Computed properties of Sn5Ge3O8 (Imm2)

The starting structure is that of SnO (Cmce), with 3/8 of the Sn replaced by Ge in one ordered arrangement.

Method
r2SCAN+rVV10: meta-GGA DFT (our DFT code), gave the structure
HSE06@PBE: hybrid DFT (GPAW), at the r2SCAN+rVV10 geometry
rVV10: plane-wave DFT (our DFT code), relaxed for itself

Computing times, on virtual CPUs of a shared Intel Xeon (Granite Rapids) server
Method | k-points | One run
r2SCAN+rVV10 (our DFT code) | 5×5×5 | 1.8 min on 4 CPUs
r2SCAN+rVV10 (VASP) | 5×5×5 | not given
rVV10 (our DFT code) | 5×5×5 | 4.4 min on 1 CPU
r2SCAN (our DFT code) | 5×5×5 | 2 min on 1 CPU
HSE06@PBE (GPAW) | 3×3×3 | not given
One run is the wall time to compute the 16-atom cell from scratch, at fixed geometry with those k-points, plus any analysis of its bands, orbitals and charges, which differs between methods.

The HSE06@PBE k-mesh misses a band edge, which was reached by a step of 0.14 eV along the r2SCAN+rVV10 bands.

Structure
Orthorhombic, Imm2 (No. 44), with a = 5.222 Å, b = 5.239 Å, c = 18.599 Å
O 8e (0.245, 0.245, 0.1229), 8e (0.250, 0.241, 0.3755)
Ge 2b (1/2, 0, 0.4279), 2a (0, 0, 0.0708), 2a (0, 0, 0.3236)
Sn 2a (0, 0, 0.5591), 2b (1/2, 0, 0.1866), 2a (0, 0, 0.8119), 2b (0, 1/2, 0.4397), 2b (0, 1/2, 0.1865)

Sn has 4 O at 2.20 to 2.23 Å; Ge has 4 O at 2.06 Å.

Stability
At 0 K, rVV10 finds it unstable, with imaginary vibration at the zone centre (down to 52i cm⁻¹).

Properties
Property | r2SCAN+rVV10 | HSE06@PBE | rVV10
Band gap (eV) | 0.37 | 0.78 | 0.70
Formation energy (eV/atom) | −1.310 | n/a | −1.353
Volume per atom (Å³) | 15.90 | n/a | 17.40
Harmonic-mean electron mass (m_e) | 0.252 | n/a | 0.305
Harmonic-mean hole mass (m_e) | 1.62 | n/a | n/a
Highest TO phonon at Γ (cm⁻¹) | n/a | n/a | 517

In r2SCAN+rVV10 the gap is indirect; the valence edge is mainly O p and Sn s.